Relaxed structures: Mg3HfIn4

In Mg3HfIn4, one Mg atom in 12 (next to 4 Hf and 8 In) was replaced by Zn, Cd or Pb. All runs used one cell of 32 atoms, in which the atoms and the lattice relaxed.

Zn substituting for Mg (next to 4 Hf and 8 In) in Mg3HfIn4 (C2/m), 1 in 12, relaxed in PBEsol:
{"group": "C2/m", "cell": {"a": 12.49, "b": 12.472, "c": 9.338, "beta": 109.82}, "sites": [["Hf", "4g", 0, 0.2404, 0], ["Hf", "4i", 0.24, 0, 0.9984], ["In", "8j", 0.0611, 0.1247, 0.7512], ["In", "8j", 0.064, 0.3754, 0.7571], ["In", "8j", 0.1858, 0.3747, 0.2427], ["In", "8j", 0.1875, 0.124, 0.2489], ["Mg", "2b", 0, 0.5, 0], ["Mg", "4e", 0.25, 0.25, 0], ["Mg", "4i", 0.1239, 0.5, 0.5006], ["Mg", "4i", 0.1282, 0, 0.5074], ["Mg", "8j", 0.1241, 0.2513, 0.4967], ["Zn", "2a", 0, 0, 0]]}

Zn substituting for Mg (next to 4 Hf and 8 In) in Mg3HfIn4 (C2/m), 1 in 12, relaxed in r2SCAN:
{"group": "C2/m", "cell": {"a": 12.527, "b": 12.514, "c": 9.411, "beta": 109.57}, "sites": [["Hf", "4g", 0, 0.2403, 0], ["Hf", "4i", 0.24, 0, 0.9985], ["In", "8j", 0.0616, 0.1249, 0.7508], ["In", "8j", 0.0642, 0.3754, 0.7564], ["In", "8j", 0.1856, 0.3748, 0.2431], ["In", "8j", 0.1875, 0.1242, 0.2494], ["Mg", "2b", 0, 0.5, 0], ["Mg", "4e", 0.25, 0.25, 0], ["Mg", "4i", 0.1241, 0.5, 0.5013], ["Mg", "4i", 0.1283, 0, 0.508], ["Mg", "8j", 0.1238, 0.2512, 0.4957], ["Zn", "2a", 0, 0, 0]]}

Zn substituting for Mg (next to 4 Hf and 8 In) in Mg3HfIn4 (C2/m), 1 in 12, relaxed in HSE06:
{"group": "C2/m", "cell": {"a": 12.567, "b": 12.554, "c": 9.454, "beta": 109.71}, "sites": [["Hf", "4g", 0, 0.2414, 0], ["Hf", "4i", 0.2412, 0, 0.9986], ["In", "8j", 0.0615, 0.1249, 0.7513], ["In", "8j", 0.0638, 0.3754, 0.7567], ["In", "8j", 0.186, 0.3748, 0.2432], ["In", "8j", 0.1878, 0.1243, 0.2489], ["Mg", "2b", 0, 0.5, 0], ["Mg", "4e", 0.25, 0.25, 0], ["Mg", "4i", 0.1242, 0.5, 0.5012], ["Mg", "4i", 0.1282, 0, 0.5072], ["Mg", "8j", 0.1239, 0.2513, 0.4961], ["Zn", "2a", 0, 0, 0]]}

Cd substituting for Mg (next to 4 Hf and 8 In) in Mg3HfIn4 (C2/m), 1 in 12, relaxed in PBEsol:
{"group": "C2/m", "cell": {"a": 12.59, "b": 12.567, "c": 9.305, "beta": 110.04}, "sites": [["Cd", "2a", 0, 0, 0], ["Hf", "4g", 0, 0.2468, 0], ["Hf", "4i", 0.2465, 0, 0.9986], ["In", "8j", 0.0629, 0.1259, 0.751], ["In", "8j", 0.0634, 0.3756, 0.7557], ["In", "8j", 0.1863, 0.3751, 0.2449], ["In", "8j", 0.1887, 0.1256, 0.2482], ["Mg", "2b", 0, 0.5, 0], ["Mg", "4e", 0.25, 0.25, 0], ["Mg", "4i", 0.1247, 0.5, 0.5027], ["Mg", "4i", 0.1272, 0, 0.5042], ["Mg", "8j", 0.1237, 0.251, 0.4951]]}

Cd substituting for Mg (next to 4 Hf and 8 In) in Mg3HfIn4 (C2/m), 1 in 12, relaxed in r2SCAN:
{"group": "C2/m", "cell": {"a": 12.623, "b": 12.603, "c": 9.385, "beta": 109.78}, "sites": [["Cd", "2a", 0, 0, 0], ["Hf", "4g", 0, 0.2471, 0], ["Hf", "4i", 0.247, 0, 0.9991], ["In", "8j", 0.0634, 0.126, 0.7507], ["In", "8j", 0.0635, 0.3755, 0.755], ["In", "8j", 0.1862, 0.3753, 0.2452], ["In", "8j", 0.1888, 0.1257, 0.249], ["Mg", "2b", 0, 0.5, 0], ["Mg", "4e", 0.25, 0.25, 0], ["Mg", "4i", 0.1251, 0.5, 0.5035], ["Mg", "4i", 0.1272, 0, 0.5048], ["Mg", "8j", 0.1235, 0.2509, 0.494]]}

Cd substituting for Mg (next to 4 Hf and 8 In) in Mg3HfIn4 (C2/m), 1 in 12, relaxed in HSE06:
{"group": "C2/m", "cell": {"a": 12.656, "b": 12.636, "c": 9.433, "beta": 109.91}, "sites": [["Cd", "2a", 0, 0, 0], ["Hf", "4g", 0, 0.2475, 0], ["Hf", "4i", 0.2474, 0, 0.9993], ["In", "8j", 0.0632, 0.3755, 0.7554], ["In", "8j", 0.0633, 0.126, 0.7513], ["In", "8j", 0.1865, 0.3753, 0.2448], ["In", "8j", 0.189, 0.1258, 0.2483], ["Mg", "2b", 0, 0.5, 0], ["Mg", "4e", 0.25, 0.25, 0], ["Mg", "4i", 0.125, 0.5, 0.5031], ["Mg", "4i", 0.127, 0, 0.5041], ["Mg", "8j", 0.1236, 0.2509, 0.4947]]}

Pb substituting for Mg (next to 4 Hf and 8 In) in Mg3HfIn4 (C2/m), 1 in 12, relaxed in PBEsol:
{"group": "C2/m", "cell": {"a": 12.511, "b": 12.501, "c": 9.473, "beta": 109.35}, "sites": [["Hf", "4g", 0, 0.2418, 0], ["Hf", "4i", 0.2423, 0, 0.0012], ["In", "8j", 0.0634, 0.3761, 0.7574], ["In", "8j", 0.0651, 0.1282, 0.7438], ["In", "8j", 0.1842, 0.3762, 0.2403], ["In", "8j", 0.1932, 0.1283, 0.2575], ["Mg", "2b", 0, 0.5, 0], ["Mg", "4e", 0.25, 0.25, 0], ["Mg", "4i", 0.1225, 0.5, 0.4977], ["Mg", "4i", 0.128, 0, 0.5027], ["Mg", "8j", 0.1236, 0.2521, 0.4946], ["Pb", "2a", 0, 0, 0]]}

Pb substituting for Mg (next to 4 Hf and 8 In) in Mg3HfIn4 (C2/m), 1 in 12, relaxed in r2SCAN:
{"group": "C2/m", "cell": {"a": 12.549, "b": 12.547, "c": 9.551, "beta": 109.25}, "sites": [["Hf", "4g", 0, 0.2415, 0], ["Hf", "4i", 0.242, 0, 0.0012], ["In", "8j", 0.0633, 0.3761, 0.7567], ["In", "8j", 0.0652, 0.1283, 0.7432], ["In", "8j", 0.1843, 0.3762, 0.2406], ["In", "8j", 0.1936, 0.1284, 0.2585], ["Mg", "2b", 0, 0.5, 0], ["Mg", "4e", 0.25, 0.25, 0], ["Mg", "4i", 0.1226, 0.5, 0.4978], ["Mg", "4i", 0.1282, 0, 0.5035], ["Mg", "8j", 0.1234, 0.2522, 0.4941], ["Pb", "2a", 0, 0, 0]]}

Pb substituting for Mg (next to 4 Hf and 8 In) in Mg3HfIn4 (C2/m), 1 in 12, relaxed in HSE06:
{"group": "C2/m", "cell": {"a": 12.569, "b": 12.569, "c": 9.594, "beta": 109.08}, "sites": [["Hf", "4g", 0, 0.2411, 0], ["Hf", "4i", 0.2418, 0, 0.0023], ["In", "8j", 0.0634, 0.376, 0.7571], ["In", "8j", 0.0656, 0.1282, 0.7439], ["In", "8j", 0.1837, 0.3763, 0.2392], ["In", "8j", 0.1931, 0.1283, 0.2585], ["Mg", "2b", 0, 0.5, 0], ["Mg", "4e", 0.25, 0.25, 0], ["Mg", "4i", 0.1224, 0.5, 0.4971], ["Mg", "4i", 0.1283, 0, 0.5038], ["Mg", "8j", 0.1237, 0.2522, 0.4947], ["Pb", "2a", 0, 0, 0]]}
